Crystal record: HgZn3SeTe3 (Pmm2)

The starting structure is that of ZnTe (F-43m), with 1/4 of the Te replaced by Se and 1/4 of the Zn replaced by Hg in one ordered arrangement.

Method
Our DFT code relaxed the cell in HSE06, with our DFT code's soft PAW datasets, plane waves to 420 eV, Gaussian smearing of 0.02 eV. A copy was also relaxed with r2SCAN (our DFT code), the hybrid HISS+SOC (our DFT code) and the machine-learned potential SevenNet-l3i5.

Computing times, on virtual CPUs of a shared AMD EPYC server
Method | k-points | One run
HSE06 (our DFT code) | 6×3×4 | 86 s on 2 CPUs
r2SCAN (our DFT code) | 6×3×4 | 84 s on 1 CPU
r2SCAN+D3(BJ)-ATM (our DFT code) | 6×3×4 | 48 s on 1 CPU
TASK (VASP) | 6×3×4 | not given
HISS+SOC (our DFT code) | 4×2×3 | 3.2 min on 4 CPUs
SevenNet-l3i5 | n/a | under 1 s on 1 CPU
One run is the wall time to compute the 8-atom cell from scratch, at fixed geometry with those k-points, plus any analysis of its bands, orbitals and charges, which differs between methods. Semilocal runs correct the energies, forces and stresses of HISS+SOC (our DFT code) for a coarse k-mesh, and a single run's time leaves them out.

HISS is a doubly range-separated hybrid on PBE, with exact exchange only at middle range.

Structure
The crystal is orthorhombic (Pmm2). Its primitive cell in fractional coordinates:
a, b, c = 4.337, 8.715, 6.11 Å; α, β, γ = 90°, 90°, 90°
Zn 0 0 0.5243
Zn 0.5 0.7702 0.9904
Zn 0.5 0.2298 0.9904
Se 0.5 0 0.7436
Te 0 0.7692 0.2412
Te 0.5 0.5 0.7797
Te 0 0.2308 0.2412
Hg 0 0.5 0.4893

Hg has 4 Te at 2.79 to 2.80 Å.

Properties
Property | HSE06 | r2SCAN | HISS+SOC | SevenNet-l3i5
Band gap (eV) | 1.19 | 0.80 | 1.41 | n/a
Formation energy (eV/atom) | −0.566 | −0.508 | n/a | −0.430
Volume per atom (Å³) | 28.87 | 28.54 | 28.25 | 29.62
Bulk modulus (GPa) | n/a | n/a | 53 | 43
Harmonic-mean electron mass (m_e) | n/a | 0.082 | 0.107 | n/a
Harmonic-mean hole mass (m_e) | n/a | n/a | 0.21 | n/a
Shear modulus (GPa) | n/a | n/a | 25 | 17
Debye temperature from elasticity (K) | n/a | n/a | 216 | 183

In HSE06 the gap is nearly direct. All-electron WC in the program FLEUR disagrees on the band gap, giving 0.19 eV. OptB88-vdW in the program VASP disagrees on the band gap, giving 0.20 eV.

Stability
At 0 K, HSE06 finds no imaginary vibration at the zone centre.